Crystal record: LiNaBi2Te4 (Imma)

LiNaBi2Te4 was built from LiAgBi2Se4 (P2/m) by replacing Ag by Na, then replacing Se by Te, then rearranging the Na and Bi atoms into a pattern of space group Imma.

Method
Structure relaxed by r2SCAN in the program VASP. Relaxed separately: PBEsol (VASP) and the machine-learned potential SevenNet-l3i5.

Computing times, on virtual CPUs of a shared Intel Xeon server
Method | k-points | One run
r2SCAN (VASP) | 5×5×5 | not given
r2SCAN (GPAW) | 5×5×5 | 26 min on 8 CPUs
PBEsol (VASP) | 5×5×5 | not given
PBE0 (VASP) | 2×2×2 | not given
HSE06 (VASP) | 3×3×3 | not given
SevenNet-l3i5 | n/a | under 1 s on 1 CPU
One run is the wall time to compute the 16-atom cell from scratch, at fixed geometry with those k-points, plus any analysis of its bands, orbitals and charges, which differs between methods. Semilocal runs correct the energies, forces and stresses of PBE0 (VASP) for a coarse k-mesh, and a single run's time leaves them out.

A machine-learned potential finds that this structure, once disturbed, distorts and gains at least 9 meV per atom.

Properties
Method | Formation energy (eV/atom) | Volume per atom (Å³) | Bulk modulus (GPa)
r2SCAN | −0.560 | 30.91 | n/a
PBEsol | −0.455 | 29.87 | n/a
SevenNet-l3i5 | −0.482 | 31.37 | 30

It has no band gap in r2SCAN.

Stability
At 0 K, SevenNet-l3i5 finds it unstable, with imaginary vibration at the zone centre (down to 115i cm⁻¹). In r2SCAN another ordering, of space group P2/m, lies 63 meV/atom lower.

Structure
The crystal is orthorhombic (Imma). Its primitive cell in POSCAR format:
LiNaBi2Te4
1.0
-2.6484 4.4254 7.2448
-2.6484 -4.4254 7.2448
7.7137 -4.4254 -0.0001
Li Te Na Bi
2 8 2 4
Direct
0 0 0
0.5 0.5 0
0.5 0.2504 0.2496
0 0.7504 0.2496
0.5 0.7496 0.7504
0 0.2496 0.7504
0.4954 0.75 0.2454
0.9923 0.25 0.2423
0.0077 0.75 0.7577
0.5046 0.25 0.7546
0.5 0 0
0.5 0.5 0.5
0 0.5 0
0 0 0.5
0.5 0 0.5
0 0.5 0.5

Na has 6 Te at 3.13 to 3.16 Å; Li has 6 Te at 3.08 to 3.16 Å; Bi has 6 Te at 3.13 to 3.18 Å.